Tetragonal CaAu2GaGe from first principles

CaAu2GaGe was derived from CaRh2GaGe (I4mm) by replacing Rh by Au.

Method
The DFT code relaxed the cell in r2SCAN, with the DFT code's soft PAW datasets, plane waves to 500 eV, Gaussian smearing of 0.1 eV. A copy was also relaxed with the machine-learned potential PET-OMat-S.

Computing times, on virtual CPUs of a shared AMD EPYC server
Method | k-points | One run
r2SCAN | 9×9×9 | 68 s on 1 CPU
r2SCAN+D3(BJ) | 9×9×9 | 95 s on 2 CPUs
HSE06 | 7×7×7 | 46 s on 4 CPUs
PET-OMat-S | n/a | under 1 s on 1 CPU
One run is the wall time to compute the 5-atom cell from scratch, at fixed geometry with those k-points, plus any analysis of its bands, orbitals and charges, which differs between methods.

A machine-learned potential finds that this structure, once disturbed, distorts and gains at least 8 meV per atom. The plasma energy is the unscreened one, from the bands' slopes on the Fermi surface, which was sampled on a fine grid of its own, and not on the k-mesh. It is not the plasmon's energy, which is shifted by transitions between bands. Among metals that have been measured, Drude fits to optical data mostly come within 10% of such values for simple and noble metals. They are up to about 40% lower for transition metals and their compounds, and lower still for strongly correlated ones. The mean over directions is a root mean square. Spin-orbit coupling can matter with Au: in tests on metals with 5d elements, it lowered the plasma energy by 5% typically and 17% at most. The product ρλ of resistivity and mean free path follows from the Fermi surface alone, which was sampled on a fine grid of its own, and not on the k-mesh. It assumes one mean free path λ for all electrons, and gives neither ρ nor λ by itself. The smaller it is, the less resistivity a thin film's or wire's surfaces add. As a guide to real films it is rough: among metals that have been measured, fits to resistivity against thickness match it for some, and are larger for most, at times tenfold. The mean over directions is a harmonic one. Spin-orbit coupling can matter with Au: in tests on W and Pt, it raised ρλ by 10 to 25%.

Structure
The crystal is tetragonal (I4mm). Its primitive cell in POSCAR format:
CaAu2GaGe
1.0
-4.4699 0 0
0 4.4699 0
2.2349 -2.2349 -5.0976
Ca Ga Ge Au
1 1 1 2
Direct
0.0015 0.0015 0.0029
0.6215 0.6215 0.243
0.3803 0.3803 0.7606
0.75 0.25 0.5
0.25 0.75 0.5

Properties
Property | Method and value
Formation energy (eV/atom) | r2SCAN gives −0.524, PET-OMat-S gives −0.500
Volume per atom (Å³) | r2SCAN gives 20.37, PET-OMat-S gives 21.16
Drude plasma energy (mean over directions), in eV | r2SCAN gives 5.73
Resistivity times mean free path, ρλ (mean over directions), in 10⁻¹⁶ Ω m² | r2SCAN gives 13.4

It has no band gap in r2SCAN. It has none in HSE06 either.

Stability
At 0 K, PET-OMat-S finds a vibration that is very soft or unstable.